Orthorhombic FeNi3Si2 from first principles

FeNi3Si2 was derived from Fe2Si (I4/mmm) by replacing 75% of the Fe by Ni in an ordered pattern.

PBEsol: plane-wave DFT, gave the structure
PET-OMat-S: machine-learned potential, relaxed for itself

Computing times, on virtual CPUs of a shared Intel Xeon (Granite Rapids) server
Method | k-points | One run
PBEsol | 10×11×11 | 3.8 min on 1 CPU
PET-OMat-S | n/a | under 1 s on 1 CPU
One run is the wall time to compute the 6-atom cell from scratch, at fixed geometry with those k-points, plus any analysis of its bands, orbitals and charges, which differs between methods.

The density of states is a broadened average over interpolated bands, and can be 20% or more from the value at the Fermi level itself. The properties listed below are for a state with no moment on Fe or Ni.

{"space_group": "Amm2 (No. 38)", "abc_angstrom": [3.798, 3.809, 8.746], "angles": [90, 90, 90], "sites": [["Si", "2a", 0, 0, 0.9986], ["Si", "2b", 0.5, 0, 0.499], ["Ni", "2a", 0, 0, 0.6556], ["Ni", "2b", 0.5, 0, 0.1521], ["Fe", "2b", 0.5, 0, 0.8505], ["Ni", "2a", 0, 0, 0.3442]]}

At 0 K, PET-OMat-S finds no imaginary vibration in a supercell of 48 atoms. Its PBEsol energy of mixing from Fe2Si and Ni2Si in the I4/mmm structure is +53 meV/atom.

Property | Method and value
Formation energy (eV/atom) | PBEsol gives −0.417, PET-OMat-S gives −0.334
Volume per atom (Å³) | PBEsol gives 10.54, PET-OMat-S gives 10.95
Bulk modulus (GPa) | PET-OMat-S gives 176
Density of states within 0.4 eV of E_F (states/eV per atom) | PBEsol gives 0.71

It has no band gap in PBEsol, and the states at the Fermi level are mainly Ni d and Fe d.